Relaxed structures: Co3PtPd

One point defect at a time was put into Co3PtPd: Co vacancy (next to 9 Co and 3 Pd); Pt-on-Pd antisite; Pd-on-Pt antisite. The perfect cell has 35 atoms. Its lattice was held, and the atoms relaxed.

Co3PtPd (R3m), spin-polarized, relaxed in r2SCAN:
{"group": "R3m", "cell": {"a": 2.647, "c": 31.632}, "sites": [["Co", "3a", 0, 0, 0.6042], ["Co", "3a", 0, 0, 0.7996], ["Co", "3a", 0, 0, 0.9964], ["Pd", "3a", 0, 0, 0.3987], ["Pt", "3a", 0, 0, 0.2012]]}

A neutral Co vacancy (next to 9 Co and 3 Pd) in Co3PtPd (R3m), 35-atom cell, spin-polarized, relaxed in r2SCAN:
{"group": "R3", "cell": {"a": 7.004, "c": 31.632}, "sites": [["Co", "3a", 0, 0, 0.603], ["Co", "3a", 0, 0, 0.8], ["Co", "9b", 0.0379, 0.2268, 0.6633], ["Co", "9b", 0.0427, 0.2432, 0.4659], ["Co", "9b", 0.0549, 0.2367, 0.2707], ["Co", "9b", 0.1449, 0.7135, 0.7992], ["Co", "9b", 0.1491, 0.7166, 0.9964], ["Co", "9b", 0.1498, 0.7214, 0.606], ["Pd", "3a", 0, 0, 0.3996], ["Pd", "9b", 0.0467, 0.2367, 0.0632], ["Pd", "9b", 0.1413, 0.7131, 0.3988], ["Pt", "3a", 0, 0, 0.2012], ["Pt", "9b", 0.048, 0.238, 0.8688], ["Pt", "9b", 0.1423, 0.7135, 0.201]]}

A neutral Pt-on-Pd antisite in Co3PtPd (R3m), 35-atom cell, spin-polarized, relaxed in r2SCAN:
{"group": "R3", "cell": {"a": 7.004, "c": 31.632}, "sites": [["Co", "3a", 0, 0, 0.1754], ["Co", "3a", 0, 0, 0.371], ["Co", "3a", 0, 0, 0.5675], ["Co", "9b", 0.0476, 0.2371, 0.0376], ["Co", "9b", 0.0479, 0.2386, 0.8424], ["Co", "9b", 0.0502, 0.2382, 0.2342], ["Co", "9b", 0.1417, 0.7126, 0.1755], ["Co", "9b", 0.1433, 0.7147, 0.3711], ["Co", "9b", 0.1439, 0.7143, 0.5682], ["Pd", "9b", 0.0471, 0.2373, 0.6367], ["Pd", "9b", 0.1433, 0.7142, 0.9701], ["Pt", "3a", 0, 0, 0.7728], ["Pt", "3a", 0, 0, 0.9704], ["Pt", "9b", 0.0475, 0.238, 0.4392], ["Pt", "9b", 0.1429, 0.7144, 0.7726]]}

A neutral Pd-on-Pt antisite in Co3PtPd (R3m), 35-atom cell, spin-polarized, relaxed in r2SCAN:
{"group": "R3", "cell": {"a": 7.004, "c": 31.632}, "sites": [["Co", "3a", 0, 0, 0.3181], ["Co", "3a", 0, 0, 0.5139], ["Co", "3a", 0, 0, 0.7104], ["Co", "9b", 0.0474, 0.2391, 0.9854], ["Co", "9b", 0.0475, 0.2384, 0.1806], ["Co", "9b", 0.0487, 0.2381, 0.3772], ["Co", "9b", 0.1396, 0.7117, 0.3183], ["Co", "9b", 0.1413, 0.7151, 0.5139], ["Co", "9b", 0.1433, 0.7141, 0.7108], ["Pd", "3a", 0, 0, 0.1132], ["Pd", "3a", 0, 0, 0.9158], ["Pd", "9b", 0.0476, 0.2379, 0.7796], ["Pd", "9b", 0.1431, 0.7147, 0.1128], ["Pt", "9b", 0.0475, 0.2386, 0.5823], ["Pt", "9b", 0.1425, 0.7147, 0.9154]]}
